Crystal record: Na4InRh3Se8 (R-3m)

Na4InRh3Se8 was derived from NaRhSe2 (R-3m) by replacing 25% of the Rh by In in an ordered pattern.

Method
The geometry is from HSE06 (our DFT code, 420 eV cutoff) under symmetry constraints. Values from r2SCAN (our DFT code) and the machine-learned potential PET-OMat-S follow a separate relaxation.

Computing times, on virtual CPUs of a shared AMD EPYC server
Method | k-points | One run
HSE06 (our DFT code) | 4×4×4 | 48 s on 6 CPUs
r2SCAN (our DFT code) | 4×4×4 | 85 s on 1 CPU
TPSS (VASP) | 4×4×4 | not given
MGGAC (VASP) | 4×4×4 | not given
DSH (our DFT code) | 2×2×2 | 71 s on 1 CPU
PET-OMat-S | n/a | 1.1 s on 1 CPU
One run is the wall time to compute the 16-atom cell from scratch, at fixed geometry with those k-points, plus any analysis of its bands, orbitals and charges, which differs between methods. One run of DSH (our DFT code) leaves out the run for its permittivity.

A review of the runs doubts the harmonic-mean electron mass from HSE06 (our DFT code), as the result may have an error that comes from the set-up or the analysis.

Structure
The crystal is trigonal (R-3m). Its primitive cell in extended XYZ format, in Å:
16
Lattice="3.8143 6.6066 0 3.8143 -6.6066 0 0 -4.4044 -6.7456" pbc="T T T"
Na 0 0 0
Na 1.907 -3.303 0
Na 1.907 3.303 0
Na 3.814 0 0
Se 3.814 2.06 -2.029
Se 5.599 -1.03 -2.029
Se 2.03 -1.03 -2.029
Se 3.814 -4.404 -2.133
Se 3.814 -6.465 -4.716
Se 2.03 -3.374 -4.716
Se 5.599 -3.374 -4.716
Se 3.814 0 -4.613
In 0 -2.202 -3.373
Rh 1.907 -5.506 -3.373
Rh 1.907 1.101 -3.373
Rh 3.814 -2.202 -3.373

Stability
At 0 K, PBEsol in our DFT code finds no imaginary vibration at the zone centre. Its HSE06 energy of mixing from NaRhSe2 and NaInSe2 in the R-3m structure is +17 meV/atom.

Properties
Property | HSE06 | r2SCAN | PET-OMat-S
Band gap (eV) | 1.36 | 0.76 | n/a
Formation energy (eV/atom) | −0.890 | −0.861 | −0.697
Volume per atom (Å³) | 21.25 | 21.29 | 21.97
Bulk modulus (GPa) | n/a | n/a | 50
Harmonic-mean electron mass (m_e) | 0.416 | 0.345 | n/a

In HSE06 the gap is indirect. PBEsol in our DFT code disagrees on the band gap, giving 0.35 eV. Local-orbital rev-vdW-DF2 in the program CP2K disagrees on the band gap, giving 0.36 eV.